Relaxed structures: LaRu3Si2

Biaxial strain was applied to LaRu3Si2 in the (10-10) plane. Positive strain is tensile. The atoms and the rest of the lattice relaxed, so that the only stress is the imposed one.

LaRu3Si2 (P6/mmm), -1% biaxial strain in the (10-10) plane, relaxed in PBEsol (Quantum ESPRESSO):
{"group": "Cmmm", "cell": {"a": 5.57, "b": 9.838, "c": 3.538}, "sites": [["La", "2a", 0, 0, 0], ["Ru", "2c", 0, 0.5, 0.5], ["Ru", "4f", 0.25, 0.25, 0.5], ["Si", "4i", 0, 0.3335, 0]]}

LaRu3Si2 (P6/mmm), +1% biaxial strain in the (10-10) plane, relaxed in PBEsol (Quantum ESPRESSO):
{"group": "Cmmm", "cell": {"a": 5.682, "b": 9.65, "c": 3.609}, "sites": [["La", "2a", 0, 0, 0], ["Ru", "2c", 0, 0.5, 0.5], ["Ru", "4f", 0.25, 0.25, 0.5], ["Si", "4i", 0, 0.3334, 0]]}

LaRu3Si2 (P6/mmm), +2% biaxial strain in the (10-10) plane, relaxed in PBEsol (Quantum ESPRESSO):
{"group": "Cmmm", "cell": {"a": 5.739, "b": 9.563, "c": 3.645}, "sites": [["La", "2a", 0, 0, 0], ["Ru", "2c", 0, 0.5, 0.5], ["Ru", "4f", 0.25, 0.25, 0.5], ["Si", "4i", 0, 0.3336, 0]]}

LaRu3Si2 (P6/mmm), +2% biaxial strain in the (10-10) plane, other dimensions held, relaxed in PBEsol (Quantum ESPRESSO):
{"group": "Cmmm", "cell": {"a": 5.739, "b": 9.745, "c": 3.645}, "sites": [["La", "2a", 0, 0, 0], ["Ru", "2c", 0, 0.5, 0.5], ["Ru", "4f", 0.25, 0.25, 0.5], ["Si", "4i", 0, 0.3334, 0]]}
